Relaxed structures from a DFT study of B on O's site in ZrO2 (Pca21)

They can include metastable forms and reference structures, such as a clean host or a free molecule. Learned potentials proposed many of the starting structures, and made any amorphous part.

A periodic cell (BO63Zr32, charge +1), relaxed in DD-RSH-CAM:
96
Lattice="10.5722 0 0 5.2861 -10.1442 0 5.2861 0 -10.1948" pbc="T T T"
Zr 16.032 -8.937 -10.182
Zr 18.68 -6.266 -10.177
Zr 10.724 -3.83 -10.164
Zr 8.077 -1.184 -10.185
Zr 13.362 -1.183 -10.177
Zr 10.757 -8.934 -10.136
Zr 13.366 -6.243 -10.136
O 17.308 -5.223 -8.965
O 14.671 -9.965 -8.939
O 19.958 -9.984 -8.913
O 9.375 -4.862 -8.926
O 14.682 -4.902 -8.935
O 6.748 -0.138 -8.905
O 12.028 -0.139 -8.919
O 12.022 -5.207 -8.772
O 5.996 -2.833 -8.46
O 16.623 -7.906 -8.415
O 13.955 -7.287 -8.381
O 11.316 -2.81 -8.431
O 8.654 -2.203 -8.435
O 13.927 -2.208 -8.392
O 11.316 -7.91 -8.333
O 8.705 -7.261 -8.34
Zr 10.429 -6.17 -7.673
Zr 15.709 -6.246 -7.677
Zr 7.729 -3.846 -7.656
Zr 5.137 -1.183 -7.654
Zr 10.406 -1.153 -7.676
Zr 13.076 -8.951 -7.612
Zr 18.366 -8.941 -7.649
Zr 13.063 -3.81 -7.563
O 14.462 -9.983 -6.399
O 9.185 -9.912 -6.353
O 6.406 -5.211 -6.367
O 8.972 -4.914 -6.376
O 14.371 -4.947 -6.366
O 6.488 -0.235 -6.366
O 11.82 -0.176 -6.367
O 9.776 -2.166 -5.956
O 15.251 -7.358 -5.909
O 7.15 -2.842 -5.866
O 4.486 -2.244 -5.906
O 7.338 -7.924 -5.846
O 12.408 -2.919 -5.821
O 12.645 -8.19 -5.695
O 10.29 -6.956 -5.61
B 11.38 -5.874 -5.546
Zr 16.067 -9.003 -5.077
Zr 13.574 -6.421 -5.084
Zr 8.011 -6.2 -5.059
Zr 5.407 -3.867 -5.081
Zr 8.083 -1.161 -5.132
Zr 13.393 -1.184 -5.103
Zr 10.816 -9.003 -5.037
Zr 10.511 -3.744 -4.995
O 11.797 -5.429 -4.196
O 9.384 -10.02 -3.829
O 14.678 -9.998 -3.83
O 6.686 -5.238 -3.795
O 9.269 -4.913 -3.773
O 14.623 -4.911 -3.789
O 6.728 -0.186 -3.809
O 12.032 -0.188 -3.805
O 8.708 -2.277 -3.404
O 6.011 -7.927 -3.309
O 8.643 -7.324 -3.333
O 6.004 -2.85 -3.311
O 3.371 -2.232 -3.333
O 11.279 -7.997 -3.209
O 13.958 -7.297 -3.188
O 11.308 -2.901 -3.228
Zr 7.751 -8.96 -2.523
Zr 13.047 -8.966 -2.51
Zr 5.122 -6.265 -2.484
Zr 10.324 -6.322 -2.543
Zr 7.744 -3.865 -2.527
Zr 13.068 -3.859 -2.539
Zr 5.117 -1.186 -2.531
Zr 10.403 -1.186 -2.516
O 11.752 -5.232 -1.42
O 9.102 -9.989 -1.279
O 14.396 -10.003 -1.269
O 3.815 -4.915 -1.26
O 9.091 -4.926 -1.257
O 1.17 -0.151 -1.253
O 6.466 -0.159 -1.259
O 6.462 -5.216 -1.202
O 1.933 -2.864 -0.777
O 7.192 -2.822 -0.78
O 4.542 -2.216 -0.773
O 9.823 -2.235 -0.775
O 7.2 -7.91 -0.745
O 12.511 -7.932 -0.716
O 4.582 -7.27 -0.689
O 9.822 -7.28 -0.744
Zr 10.726 -3.9 -0.048

A periodic cell (BO63Zr32, charge -1), relaxed in DD-RSH-CAM:
96
Lattice="10.5722 0 0 5.2861 -10.1442 0 5.2861 0 -10.1948" pbc="T T T"
Zr 16.045 -8.944 -10.172
Zr 10.734 -3.878 -10.191
Zr 16.053 -3.861 -10.187
Zr 8.094 -1.177 -10.175
Zr 13.36 -1.196 -10.162
Zr 10.769 -8.872 -10.089
Zr 18.71 -6.282 -10.113
O 12.079 -5.215 -9.003
O 14.71 -9.987 -8.937
O 20.008 -9.945 -8.899
O 17.358 -5.21 -8.886
O 14.732 -4.935 -8.944
O 6.78 -0.125 -8.88
O 12.078 -0.087 -8.921
O 9.436 -4.839 -8.842
O 11.397 -2.723 -8.563
O 16.621 -7.917 -8.4
O 11.368 -7.846 -8.375
O 8.683 -7.291 -8.404
O 13.991 -7.282 -8.418
O 6.024 -2.836 -8.4
O 8.676 -2.208 -8.422
O 13.982 -2.114 -8.398
Zr 13.173 -3.926 -7.807
Zr 10.434 -1.192 -7.688
Zr 13.047 -8.878 -7.609
Zr 18.403 -8.923 -7.645
Zr 15.743 -6.268 -7.623
Zr 7.793 -3.872 -7.628
Zr 5.14 -1.169 -7.63
Zr 10.578 -6.015 -7.405
O 14.412 -9.942 -6.366
O 6.505 -5.261 -6.354
O 14.539 -4.897 -6.399
O 11.79 -0.279 -6.35
O 9.12 -9.997 -6.349
O 9.02 -4.914 -6.28
O 6.471 -0.133 -6.338
B 11.884 -4.654 -6.223
O 17.767 -7.983 -5.857
O 15.145 -7.317 -5.865
O 7.166 -2.823 -5.875
O 4.5 -2.243 -5.866
O 9.803 -2.169 -5.933
O 12.474 -7.889 -5.827
O 9.847 -7.279 -5.794
O 12.429 -3.304 -5.767
Zr 16.021 -9.001 -5.106
Zr 10.722 -8.939 -5.064
Zr 8.062 -6.322 -5.064
Zr 13.421 -6.217 -5.092
Zr 5.462 -3.909 -5.109
Zr 13.395 -1.257 -5.078
Zr 8.078 -1.155 -5.112
Zr 10.433 -3.755 -4.885
O 9.356 -10.059 -3.856
O 14.66 -10.004 -3.815
O 6.703 -5.256 -3.827
O 14.664 -4.918 -3.812
O 6.747 -0.177 -3.8
O 12.017 -0.195 -3.807
O 11.999 -5.289 -3.682
O 9.292 -5.002 -3.732
O 8.718 -2.324 -3.434
O 11.271 -7.981 -3.263
O 6.001 -7.943 -3.332
O 8.656 -7.363 -3.298
O 13.935 -7.304 -3.252
O 6.012 -2.856 -3.32
O 3.359 -2.258 -3.332
O 11.298 -2.826 -3.194
Zr 7.743 -8.985 -2.541
Zr 13.048 -8.952 -2.516
Zr 5.103 -6.288 -2.54
Zr 10.437 -6.286 -2.506
Zr 7.737 -3.91 -2.54
Zr 13.028 -3.921 -2.519
Zr 5.115 -1.213 -2.536
Zr 10.395 -1.161 -2.486
O 9.092 -10 -1.291
O 14.356 -10.014 -1.262
O 6.453 -5.221 -1.306
O 9.104 -4.921 -1.254
O 6.438 -0.158 -1.258
O 11.746 -5.229 -1.206
O 3.821 -4.927 -1.24
O 1.154 -0.137 -1.229
O 7.215 -7.917 -0.78
O 4.577 -7.295 -0.755
O 7.211 -2.834 -0.816
O 4.543 -2.231 -0.79
O 12.503 -7.908 -0.744
O 9.864 -7.303 -0.749
O 1.927 -2.842 -0.731
O 9.831 -2.223 -0.75
Zr 8.111 -6.283 -0.011

A periodic cell (BO63Zr32, charge -2, net moment 1 μB), relaxed in DD-RSH-CAM:
96
Lattice="10.5722 0 0 5.2861 -10.1442 0 5.2861 0 -10.1948" pbc="T T T"
Zr 10.74 -8.959 -10.161
Zr 16.007 -8.943 -10.168
Zr 13.379 -6.258 -10.178
Zr 16.001 -3.879 -10.156
Zr 8.093 -1.19 -10.165
Zr 13.372 -1.224 -10.132
O 11.99 -5.226 -8.98
O 9.344 -4.86 -8.951
O 14.694 -10.005 -8.91
O 19.975 -9.979 -8.903
O 17.309 -5.229 -8.904
O 14.676 -4.959 -8.93
O 6.761 -0.159 -8.907
O 12.053 -0.126 -8.91
O 11.321 -2.782 -8.51
O 11.307 -7.958 -8.399
O 16.568 -7.921 -8.406
O 8.581 -7.297 -8.43
O 13.944 -7.318 -8.426
O 6.011 -2.86 -8.392
O 8.655 -2.216 -8.403
O 13.964 -2.211 -8.404
Zr 10.39 -6.247 -7.729
Zr 13.046 -8.936 -7.593
Zr 18.334 -8.942 -7.622
Zr 15.708 -6.247 -7.639
Zr 7.778 -3.888 -7.635
Zr 5.101 -1.21 -7.623
Zr 10.423 -1.204 -7.627
Zr 12.985 -3.945 -7.514
O 9.099 -9.994 -6.368
O 14.399 -9.991 -6.362
O 6.499 -5.251 -6.371
O 9.056 -4.931 -6.378
O 14.541 -4.856 -6.357
O 6.46 -0.188 -6.363
O 11.728 -0.111 -6.368
B 11.812 -5.352 -6.304
O 9.807 -7.348 -5.873
O 15.14 -7.301 -5.885
O 7.194 -2.853 -5.855
O 12.431 -2.687 -5.902
O 9.804 -2.21 -5.898
O 7.183 -7.923 -5.847
O 4.561 -2.206 -5.831
O 12.553 -8.059 -5.739
Zr 10.758 -8.932 -5.087
Zr 16.01 -8.948 -5.085
Zr 8.111 -6.27 -5.102
Zr 13.46 -6.246 -5.072
Zr 5.469 -3.89 -5.103
Zr 10.741 -3.85 -5.076
Zr 8.085 -1.185 -5.096
Zr 13.388 -1.163 -5.072
O 9.401 -9.972 -3.797
O 14.674 -9.992 -3.813
O 6.749 -5.231 -3.834
O 9.38 -4.928 -3.812
O 14.694 -4.915 -3.804
O 6.745 -0.186 -3.793
O 12.035 -0.136 -3.812
O 12.035 -5.238 -3.712
O 6.015 -7.918 -3.303
O 11.29 -7.932 -3.284
O 8.661 -7.293 -3.298
O 6.019 -2.852 -3.309
O 11.336 -2.811 -3.26
O 3.38 -2.22 -3.312
O 8.677 -2.234 -3.33
O 13.96 -7.312 -3.205
Zr 7.767 -3.887 -2.562
Zr 13.036 -8.961 -2.523
Zr 7.773 -8.939 -2.53
Zr 5.118 -6.271 -2.52
Zr 10.423 -6.25 -2.541
Zr 13.048 -3.87 -2.512
Zr 5.129 -1.19 -2.539
Zr 10.4 -1.185 -2.52
O 9.09 -9.986 -1.257
O 6.469 -5.217 -1.296
O 3.817 -4.928 -1.277
O 9.103 -4.909 -1.27
O 1.172 -0.154 -1.261
O 6.435 -0.145 -1.252
O 14.372 -9.998 -1.25
O 11.734 -5.218 -1.223
O 7.195 -7.915 -0.765
O 12.472 -7.919 -0.755
O 9.84 -7.294 -0.766
O 7.204 -2.834 -0.806
O 4.54 -2.224 -0.785
O 9.844 -2.224 -0.756
O 4.573 -7.275 -0.699
O 1.911 -2.852 -0.726
Zr 13.351 -6.26 0
Zr 5.459 -3.864 -0.006

A periodic cell (BO63Zr32, charge -3), relaxed in DD-RSH-CAM:
96
Lattice="10.5722 0 0 5.2861 -10.1442 0 5.2861 0 -10.1948" pbc="T T T"
Zr 16.013 -8.943 -10.159
Zr 13.383 -6.264 -10.192
Zr 18.654 -6.265 -10.173
Zr 8.105 -1.185 -10.154
Zr 10.744 -8.945 -10.15
Zr 16.006 -3.877 -10.143
Zr 13.378 -1.228 -10.129
O 12.015 -5.207 -9.044
O 14.716 -10.023 -8.906
O 19.991 -9.963 -8.9
O 17.323 -5.226 -8.892
O 14.686 -4.972 -8.927
O 9.364 -4.854 -8.93
O 6.773 -0.154 -8.903
O 12.077 -0.109 -8.912
O 13.96 -7.34 -8.461
O 11.337 -2.767 -8.541
O 11.322 -7.946 -8.396
O 16.579 -7.913 -8.408
O 8.595 -7.303 -8.444
O 6.017 -2.866 -8.377
O 8.657 -2.22 -8.401
O 13.993 -2.188 -8.428
Zr 13.045 -8.925 -7.586
Zr 18.346 -8.929 -7.621
Zr 15.702 -6.254 -7.624
Zr 10.437 -6.214 -7.646
Zr 7.792 -3.895 -7.63
Zr 5.099 -1.212 -7.624
Zr 10.432 -1.23 -7.607
Zr 12.987 -3.987 -7.541
O 9.089 -10.011 -6.371
O 14.393 -9.994 -6.358
O 6.501 -5.261 -6.37
O 9.05 -4.947 -6.366
O 14.557 -4.839 -6.356
O 6.46 -0.195 -6.361
O 11.717 -0.102 -6.37
B 11.831 -5.313 -6.312
O 17.73 -7.918 -5.851
O 9.758 -7.403 -5.879
O 15.103 -7.31 -5.905
O 12.423 -2.672 -5.926
O 9.793 -2.226 -5.907
O 12.524 -8.059 -5.754
O 7.192 -2.865 -5.849
O 4.566 -2.2 -5.824
Zr 10.751 -8.951 -5.088
Zr 15.989 -8.94 -5.095
Zr 8.106 -6.283 -5.095
Zr 13.372 -6.208 -5.091
Zr 5.46 -3.899 -5.108
Zr 10.777 -3.918 -5.079
Zr 8.095 -1.201 -5.1
Zr 13.374 -1.176 -5.079
O 9.395 -9.969 -3.792
O 14.672 -9.996 -3.814
O 6.739 -5.234 -3.847
O 9.374 -4.947 -3.802
O 14.68 -4.903 -3.801
O 6.744 -0.19 -3.792
O 12.028 -0.139 -3.815
O 12.05 -5.222 -3.648
O 6.012 -7.917 -3.315
O 11.29 -7.925 -3.297
O 8.655 -7.298 -3.288
O 6.016 -2.853 -3.308
O 3.379 -2.213 -3.312
O 8.677 -2.237 -3.328
O 13.957 -7.324 -3.208
O 11.349 -2.805 -3.234
Zr 7.763 -3.896 -2.571
Zr 13.037 -8.96 -2.523
Zr 7.768 -8.948 -2.535
Zr 5.099 -6.272 -2.543
Zr 10.431 -6.25 -2.53
Zr 13.054 -3.853 -2.487
Zr 5.129 -1.191 -2.541
Zr 10.403 -1.189 -2.522
O 9.089 -9.983 -1.253
O 14.369 -10 -1.25
O 6.464 -5.219 -1.331
O 3.823 -4.93 -1.262
O 9.103 -4.907 -1.268
O 1.171 -0.152 -1.257
O 6.426 -0.141 -1.252
O 11.731 -5.216 -1.194
O 7.198 -7.918 -0.773
O 12.477 -7.914 -0.758
O 9.852 -7.299 -0.776
O 7.209 -2.833 -0.822
O 4.538 -2.229 -0.796
O 9.854 -2.225 -0.756
O 4.578 -7.281 -0.716
O 1.92 -2.85 -0.697
Zr 5.466 -3.879 -0.015

A periodic cell (BO63Zr32, net moment 1 μB), relaxed in DD-RSH-CAM:
96
Lattice="10.5722 0 0 5.2861 -10.1442 0 5.2861 0 -10.1948" pbc="T T T"
Zr 16.039 -8.923 -10.182
Zr 18.703 -6.264 -10.156
Zr 10.731 -3.829 -10.186
Zr 8.073 -1.174 -10.19
Zr 13.347 -1.198 -10.158
Zr 10.761 -8.914 -10.107
Zr 13.369 -6.235 -10.144
O 17.318 -5.215 -8.965
O 14.694 -4.914 -8.952
O 14.673 -9.954 -8.943
O 19.964 -9.972 -8.906
O 9.374 -4.814 -8.93
O 6.746 -0.14 -8.904
O 12.041 -0.096 -8.92
O 12.035 -5.212 -8.82
O 5.994 -2.837 -8.451
O 11.334 -2.732 -8.527
O 16.628 -7.888 -8.411
O 13.959 -7.285 -8.378
O 8.64 -2.183 -8.44
O 13.912 -2.186 -8.377
O 11.332 -7.904 -8.32
O 8.716 -7.241 -8.346
Zr 18.386 -8.916 -7.654
Zr 15.706 -6.237 -7.681
Zr 7.74 -3.836 -7.662
Zr 5.125 -1.191 -7.656
Zr 10.403 -1.142 -7.682
Zr 13.062 -8.94 -7.612
Zr 10.465 -6.078 -7.608
Zr 13.008 -3.819 -7.542
O 14.473 -9.974 -6.397
O 9.19 -9.909 -6.352
O 6.402 -5.21 -6.374
O 14.351 -4.953 -6.368
O 8.973 -4.943 -6.388
O 6.495 -0.256 -6.366
O 11.823 -0.177 -6.368
O 9.756 -2.179 -5.989
O 15.254 -7.356 -5.905
O 7.158 -2.857 -5.856
O 4.499 -2.234 -5.894
O 7.339 -7.93 -5.839
O 12.437 -2.895 -5.782
O 12.654 -8.217 -5.68
O 10.257 -7.035 -5.554
B 11.34 -5.967 -5.489
Zr 16.065 -9.009 -5.081
Zr 13.569 -6.434 -5.083
Zr 5.402 -3.869 -5.09
Zr 10.575 -3.802 -5.106
Zr 8.099 -1.17 -5.136
Zr 13.393 -1.171 -5.1
Zr 10.819 -9.034 -5.031
Zr 8.013 -6.209 -5.05
O 11.786 -5.481 -4.169
O 9.385 -10.018 -3.821
O 14.688 -10.005 -3.83
O 6.673 -5.245 -3.81
O 9.266 -4.909 -3.798
O 14.608 -4.91 -3.796
O 6.734 -0.203 -3.799
O 12.033 -0.185 -3.802
O 8.69 -2.254 -3.381
O 6.008 -7.926 -3.31
O 8.623 -7.312 -3.301
O 5.992 -2.862 -3.319
O 3.368 -2.221 -3.322
O 11.27 -8.018 -3.183
O 13.959 -7.309 -3.195
O 11.306 -2.911 -3.238
Zr 10.325 -6.315 -2.555
Zr 7.752 -3.869 -2.554
Zr 7.74 -8.961 -2.513
Zr 13.048 -8.976 -2.5
Zr 5.114 -6.261 -2.493
Zr 13.052 -3.844 -2.538
Zr 5.119 -1.193 -2.529
Zr 10.398 -1.211 -2.514
O 11.746 -5.226 -1.418
O 9.097 -9.985 -1.279
O 14.377 -10.019 -1.262
O 3.816 -4.919 -1.266
O 9.092 -4.922 -1.272
O 6.451 -0.156 -1.25
O 6.468 -5.219 -1.228
O 1.161 -0.145 -1.247
O 1.931 -2.856 -0.778
O 7.197 -2.818 -0.817
O 4.531 -2.218 -0.788
O 9.827 -2.239 -0.76
O 7.208 -7.913 -0.735
O 12.523 -7.925 -0.708
O 4.589 -7.272 -0.702
O 9.833 -7.271 -0.74
Zr 10.724 -3.908 -0.048
